Relaxed structures: Sc3Ru2Co

In Sc3Ru2Co, one Ru atom in 8 was replaced by Fe or Mo. All runs used one cell of 24 atoms, in which the atoms and the lattice relaxed.

Sc3Ru2Co (C2/m), relaxed in r2SCAN:
{"group": "C2/m", "cell": {"a": 4.477, "b": 13.404, "c": 3.171, "beta": 90.05}, "sites": [["Co", "2d", 0, 0.5, 0.5], ["Ru", "4h", 0, 0.1649, 0.5], ["Sc", "2a", 0, 0, 0], ["Sc", "4g", 0, 0.3344, 0]]}

Sc3Ru2Co (C2/m), relaxed in PBEsol:
{"group": "C2/m", "cell": {"a": 4.441, "b": 13.289, "c": 3.142, "beta": 90.04}, "sites": [["Co", "2d", 0, 0.5, 0.5], ["Ru", "4h", 0, 0.1652, 0.5], ["Sc", "2a", 0, 0, 0], ["Sc", "4g", 0, 0.3347, 0]]}

Sc3Ru2Co (C2/m), relaxed in HSE06:
{"group": "C2/m", "cell": {"a": 4.472, "b": 13.382, "c": 3.171, "beta": 90.06}, "sites": [["Co", "2d", 0, 0.5, 0.5], ["Ru", "4h", 0, 0.1649, 0.5], ["Sc", "2a", 0, 0, 0], ["Sc", "4g", 0, 0.3341, 0]]}

Sc3Ru2Co (C2/m), relaxed in HSE12s:
{"group": "C2/m", "cell": {"a": 4.464, "b": 13.385, "c": 3.176, "beta": 90.04}, "sites": [["Co", "2d", 0, 0.5, 0.5], ["Ru", "4h", 0, 0.1647, 0.5], ["Sc", "2a", 0, 0, 0], ["Sc", "4g", 0, 0.3339, 0]]}

Fe substituting for Ru in Sc3Ru2Co (C2/m), 1 in 8, spin-polarized, relaxed in r2SCAN (doubtful: the cells may be in different spin or electronic states, so their differences needn't come from the stated change):
24
Lattice="-2.2536 -6.7434 -3.1922 -2.2536 6.7434 -3.1922 4.5062 0 -6.3838" pbc="T T T"
Sc -0.009 -0.014 -9.575
Sc 2.186 2.232 -9.616
Sc 2.251 -2.165 -9.515
Sc 2.245 6.693 -9.541
Ru 2.254 -4.518 -8.063
Ru -0.001 -2.232 -7.98
Co -2.283 0.041 -7.992
Co 2.281 0.041 -7.968
Ru -0.001 2.218 -7.98
Ru 2.316 4.446 -7.978
Sc 0.063 -4.504 -6.424
Sc -2.253 -2.165 -6.445
Sc 2.251 -2.244 -6.369
Sc 0.008 -0.014 -6.386
Sc 0.001 4.499 -6.399
Sc -2.188 2.232 -6.345
Sc 2.189 2.239 -6.345
Fe -2.254 -4.416 -4.788
Ru -0.063 -2.297 -4.79
Co -2.254 -0.001 -4.788
Co 2.253 -0.016 -4.788
Ru -2.254 4.513 -4.788
Ru -0.002 2.226 -4.706
Sc 0.008 -0.051 -3.228

Fe substituting for Ru in Sc3Ru2Co (C2/m), 1 in 8, spin-polarized, relaxed in PBEsol:
24
Lattice="-2.22 -6.6511 -3.1337 -2.22 6.6511 -3.1337 4.4354 0 -6.2641" pbc="T T T"
Sc 2.215 -2.181 -9.391
Sc -0.006 -0.003 -9.4
Sc 2.204 2.194 -9.402
Sc 2.212 6.643 -9.397
Ru 2.216 -4.452 -7.869
Ru -0.003 -2.2 -7.832
Co -2.234 0.013 -7.832
Co 2.229 0.013 -7.832
Ru -0.003 2.198 -7.832
Ru 2.238 4.43 -7.834
Sc 0.009 -4.455 -6.27
Sc -2.221 -2.181 -6.274
Sc 2.216 -2.2 -6.264
Sc 0 -0.003 -6.264
Sc -2.21 2.194 -6.263
Sc 2.205 2.196 -6.261
Sc -0.002 4.451 -6.267
Fe -2.221 -4.424 -4.7
Ru -0.023 -2.221 -4.696
Co -2.221 0.002 -4.7
Co 2.217 -0.004 -4.698
Ru -0.002 2.199 -4.662
Ru -2.221 4.448 -4.7
Sc 0.002 -0.008 -3.134

Fe substituting for Ru in Sc3Ru2Co (C2/m), 1 in 8, spin-polarized, relaxed in HSE06 (doubtful: the cells may be in different spin or electronic states, so their differences needn't come from the stated change):
24
Lattice="-2.2624 -6.7976 -3.2178 -2.2624 6.7976 -3.2178 4.5252 0 -6.4358" pbc="T T T"
Sc 2.187 2.287 -9.702
Sc 2.26 -2.215 -9.58
Sc -0.01 -0.014 -9.65
Sc 2.253 6.723 -9.603
Ru 2.263 -4.557 -8.113
Co -2.291 0.041 -8.057
Ru 0 -2.247 -8.045
Co 2.292 0.041 -8.033
Ru 0 2.24 -8.045
Ru 2.314 4.497 -8.041
Sc 0.073 -4.504 -6.484
Sc -2.26 -2.215 -6.509
Sc 0.005 4.517 -6.456
Sc 2.258 -2.281 -6.415
Sc 0.01 -0.014 -6.44
Sc -2.186 2.287 -6.387
Sc 2.189 2.293 -6.388
Fe -2.262 -4.479 -4.827
Ru -0.051 -2.301 -4.83
Co -2.262 -0.002 -4.827
Co 2.263 -0.012 -4.827
Ru 0 2.24 -4.759
Ru -2.262 4.549 -4.827
Sc 0.01 -0.075 -3.269

Fe substituting for Ru in Sc3Ru2Co (C2/m), 1 in 8, spin-polarized, relaxed in HSE12s (doubtful):
24
Lattice="-2.2747 -6.8175 -3.2399 -2.2747 6.8175 -3.2399 4.5488 0 -6.4795" pbc="T T T"
Sc 2.196 2.321 -9.772
Sc -0.008 -0.018 -9.717
Sc 2.266 6.733 -9.658
Sc 2.268 -2.246 -9.642
Ru 2.275 -4.568 -8.161
Ru 0 -2.256 -8.1
Co -2.305 0.044 -8.113
Co 2.304 0.044 -8.086
Ru 0 2.252 -8.1
Ru 2.317 4.514 -8.094
Sc -2.269 -2.246 -6.557
Sc 0.077 -4.489 -6.531
Sc 2.268 -2.308 -6.456
Sc 0.008 -0.018 -6.482
Sc 0.006 4.51 -6.504
Sc -2.196 2.321 -6.427
Sc 2.197 2.328 -6.428
Fe -2.275 -4.509 -4.86
Ru -0.043 -2.303 -4.865
Co -2.275 -0.002 -4.86
Co 2.274 -0.011 -4.86
Ru -2.275 4.56 -4.86
Ru -0.001 2.25 -4.798
Sc 0.008 -0.085 -3.301

Mo substituting for Ru in Sc3Ru2Co (C2/m), 1 in 8, relaxed in r2SCAN:
24
Lattice="-2.3086 -6.743 -3.2082 -2.1914 6.7048 -3.2103 4.4983 0.0403 -6.4173" pbc="T T T"
Sc 2.145 2.133 -9.75
Sc -0.049 -0.022 -9.608
Sc 2.287 6.737 -9.602
Sc 2.317 -2.077 -9.472
Ru 2.175 -4.493 -8.043
Ru 0.006 -2.221 -8.031
Co -2.269 0.023 -8.039
Co 2.258 0.056 -7.971
Ru 0.021 2.205 -8.01
Ru 2.518 4.276 -8.008
Sc -2.194 -2.132 -6.551
Sc -0.038 -4.459 -6.382
Sc 2.225 -2.216 -6.373
Sc -0.015 0.001 -6.406
Sc -2.239 2.229 -6.426
Sc 0.023 4.477 -6.432
Sc 2.155 2.148 -6.256
Mo -2.592 -4.22 -4.796
Ru -0.045 -2.212 -4.798
Co -2.273 -0.046 -4.837
Co 2.229 -0.004 -4.764
Ru -0.023 2.231 -4.765
Ru -2.19 4.493 -4.777
Sc 0.016 0.018 -3.205

Mo substituting for Ru in Sc3Ru2Co (C2/m), 1 in 8, relaxed in PBEsol:
24
Lattice="-2.2769 -6.6781 -3.1765 -2.1864 6.6498 -3.1808 4.4598 0.0324 -6.3548" pbc="T T T"
Sc 2.123 2.114 -9.647
Sc -0.052 -0.02 -9.518
Sc 2.254 6.671 -9.509
Sc 2.29 -2.054 -9.385
Ru 2.169 -4.45 -7.973
Ru 0.005 -2.201 -7.951
Co -2.253 0.029 -7.962
Co 2.248 0.059 -7.895
Ru 0.013 2.195 -7.934
Ru 2.469 4.247 -7.93
Sc -2.182 -2.102 -6.481
Sc -2.223 2.206 -6.361
Sc 0.013 4.443 -6.371
Sc -0.027 -4.426 -6.324
Sc 2.21 -2.194 -6.312
Sc -0.014 0.001 -6.344
Sc 2.133 2.13 -6.205
Ru -0.049 -2.208 -4.751
Co -2.257 -0.038 -4.789
Mo -2.537 -4.194 -4.748
Co 2.212 -0.01 -4.72
Ru -0.023 2.215 -4.711
Ru -2.185 4.452 -4.733
Sc 0.018 0.014 -3.174

Mo substituting for Ru in Sc3Ru2Co (C2/m), 1 in 8, relaxed in HSE06:
24
Lattice="-2.3171 -6.7382 -3.2148 -2.1748 6.6902 -3.2142 4.4916 0.0474 -6.4287" pbc="T T T"
Sc 2.152 2.133 -9.77
Sc -0.045 -0.022 -9.619
Sc 2.314 -2.083 -9.484
Co -2.261 0.013 -8.053
Ru 2.164 -4.491 -8.044
Ru 0.001 -2.218 -8.044
Co 2.242 0.047 -7.984
Ru 0.026 2.197 -8.023
Ru 2.538 4.259 -8.023
Sc -2.19 -2.141 -6.568
Sc -0.048 -4.445 -6.392
Sc 2.214 -2.219 -6.385
Sc -0.014 0 -6.419
Sc 4.47 0.047 -6.408
Sc -2.232 2.229 -6.438
Sc 0.03 4.462 -6.44
Sc 2.162 2.148 -6.262
Mo -2.607 -4.198 -4.807
Ru -0.042 -2.199 -4.806
Co -2.267 -0.052 -4.844
Co 2.221 0.005 -4.772
Ru -0.02 2.223 -4.784
Ru -2.178 4.488 -4.785
Sc 0.011 0.02 -3.21

Mo substituting for Ru in Sc3Ru2Co (C2/m), 1 in 8, relaxed in HSE12s:
24
Lattice="-2.3183 -6.7362 -3.2221 -2.1662 6.6846 -3.2209 4.4873 0.0504 -6.4449" pbc="T T T"
Sc 2.157 2.14 -9.796
Sc -0.04 -0.02 -9.64
Sc 2.31 -2.088 -9.506
Ru 2.159 -4.489 -8.059
Ru 0 -2.214 -8.06
Co -2.252 0.005 -8.071
Co 2.238 0.049 -8.005
Ru 0.03 2.192 -8.042
Ru 2.545 4.26 -8.044
Sc -2.188 -2.152 -6.584
Sc -2.225 2.228 -6.454
Sc 0.034 4.458 -6.455
Sc -0.05 -4.441 -6.406
Sc 2.21 -2.218 -6.401
Sc -0.013 -0.001 -6.434
Sc 4.466 0.049 -6.425
Sc 2.163 2.155 -6.275
Co -2.26 -0.056 -4.854
Mo -2.615 -4.198 -4.813
Ru -0.039 -2.192 -4.817
Co 2.216 0.011 -4.784
Ru -0.017 2.218 -4.803
Ru -2.171 4.487 -4.798
Sc 0.01 0.019 -3.218
